Monoclinic NbSn3S3Se5 from first principles

This crystal was derived from VSn3S3Se5 (Pm; itself made from SnSe2 by substitution) by replacing V by Nb.

Method
The geometry is from rev-vdW-DF2 (VASP, 500 eV cutoff) under symmetry constraints. Single-point runs followed with TASK (VASP). Values from r2SCAN+rVV10 (VASP) follow a separate relaxation.

Computing times, on virtual CPUs of a shared Intel Xeon server
Method | k-points | One run
rev-vdW-DF2 (VASP) | 6×9×3 | not given
r2SCAN+rVV10 (VASP) | 6×9×3 | not given
TASK (VASP) | 6×9×3 | not given
PBEsol+DMFT (w2dynamics) | 10×6×4 | 20 min on 8 CPUs
One run is the wall time to compute the 12-atom cell from scratch, at fixed geometry with those k-points, plus any analysis of its bands, orbitals and charges, which differs between methods. DMFT's k-points and times are for primitive cells, which can have fewer atoms, and one run covers its bands and all the iterations of its loop.

The formation energy's elemental references include the S8 molecule. TASK is a meta-GGA for band gaps, whose exchange depends strongly on the kinetic energy density, with LDA correlation. The density of states is a broadened average over interpolated bands, and can be 20% or more from the value at the Fermi level itself. A review of the runs doubts the density of states from rev-vdW-DF2 (VASP), as the average over energy may be far from the value at the Fermi level itself, and can even change the other way.

Structure
data_NbSn3S3Se5
_symmetry_space_group_name_H-M 'Pm'
_symmetry_Int_Tables_number 6
_cell_length_a 6.053
_cell_length_b 3.726
_cell_length_c 13.284
_cell_angle_alpha 90
_cell_angle_beta 91.57
_cell_angle_gamma 90
loop_
_atom_site_label
_atom_site_fract_x
_atom_site_fract_y
_atom_site_fract_z
S1 0.2332 0.5 0.9102
S2 0.268 0 0.6687
S3 0.7867 0.5 0.6038
Nb1 0.0742 0.5 0.749
Se1 0.7793 0 0.8106
Se2 0.2577 0.5 0.4199
Se3 0.7155 0 0.3368
Se4 0.2432 0 0.1667
Se5 0.7055 0.5 0.0819
Sn1 0.9658 0 0.9972
Sn2 0.9898 0 0.5034
Sn3 0.9813 0.5 0.2517

Properties
Property | Method and value
Formation energy (eV/atom) | rev-vdW-DF2 gives −0.519, r2SCAN+rVV10 gives −0.603
Volume per atom (Å³) | rev-vdW-DF2 gives 24.96, r2SCAN+rVV10 gives 25.02
Density of states within 0.4 eV of E_F (states/eV per atom) | rev-vdW-DF2 gives 0.23, r2SCAN+rVV10 gives 0.19, TASK gives 0.17

It has no band gap in rev-vdW-DF2, and the states at the Fermi level are mainly Nb d and Se p. Dynamical mean-field theory (PBEsol+DMFT in w2dynamics; U = 3 eV and J = 0.48 eV on Nb d; a static U of 3 eV on S p and 3 eV on Se p) describes the paramagnet at 600 K. Such results depend on U and J, and some true Mott insulators stay metals. The paramagnet is a Fermi liquid. It has a mass enhancement of 1.1 and no large unscreened d moment.